FePd2Ni (I4/mmm)

This crystal was derived from FePt2Ni (I4/mmm) by replacing Pt by Pd.

How was it computed?
VASP relaxed the cell in PBEsol, with PBE PAW potentials (Fe, Ni, Pd), a 450 eV cutoff, Gaussian smearing of 0.1 eV. A copy was also relaxed with the machine-learned potential PET-OMat-S.

Computing times, on virtual CPUs of a shared AMD EPYC server
Method | k-points | One run
PBEsol (VASP) | 14×14×14 | not given
TM (VASP) | 14×14×14 | not given
r2SCAN (VASP) | 14×14×14 | not given
PET-OMat-S | n/a | under 1 s on 1 CPU
PBEsol+DMFT (w2dynamics) | 18×18×18 | 24 min on 8 CPUs
One run is the wall time to compute the 4-atom cell from scratch, at fixed geometry with those k-points, plus any analysis of its bands, orbitals and charges, which differs between methods. DMFT's k-points and times are for primitive cells, which can have fewer atoms, and one run covers its bands and all the iterations of its loop.

The anisotropy is the energy with the spins across an axis, as a mean over such directions, less that with them along it. Here that axis is the crystal's main axis of symmetry. It is the spin-orbit part alone, with no dipolar or shape energy, for a perfectly ordered crystal at 0 K, from the magnetic force theorem on a finer k-mesh than the one listed (in the first method, 23×23×23). In tests on 17 metals, PBEsol gave the measured sign for 16, but came within a factor of two for only 10. Bulk FePd2Ni was computed with parallel spins. At its relaxed geometry under PBEsol, one antiparallel start ends about 15 meV per magnetic atom higher, and no other order was tried.

Where are the atoms?
The crystal is tetragonal (I4/mmm). Its primitive cell in JSON:
{"lattice_angstrom": [[-1.8894, 1.8894, 3.6127], [1.8894, -1.8894, 3.6127], [1.8894, 1.8894, -3.6127]], "species": ["Fe", "Ni", "Pd", "Pd"], "fractional": [[0.0, 0.0, 0.0], [0.5, 0.5, 0.0], [0.75, 0.25, 0.5], [0.25, 0.75, 0.5]]}

What does the calculation predict?
Method | Formation energy (eV/atom) | Spin moment per atom (μB) | Volume per atom (Å³) | Magnetocrystalline anisotropy (positive for an easy axis), in meV/atom
PBEsol | −0.046 | 1.07 | 12.90 | −0.144
PET-OMat-S | −0.069 | n/a | 13.48 | n/a

It has no band gap in PBEsol, and the states at the Fermi level are mainly Ni d and Pd d. Dynamical mean-field theory (PBEsol+DMFT in w2dynamics; U = 6.6 eV and J = 0.82 eV on Fe d; U = 8.5 eV and J = 0.93 eV on Ni d; U = 5.1 eV and J = 0.7 eV on Pd d) describes the paramagnet at 600 K. Such results depend on U and J. The paramagnet is a bad metal, in which d electrons of Fe scatter too strongly to form quasiparticles, so it has no mass enhancement. It has unscreened d moments of up to 2.9 μB.

What is known of its stability?
At 0 K, PET-OMat-S finds a vibration that is very soft or unstable.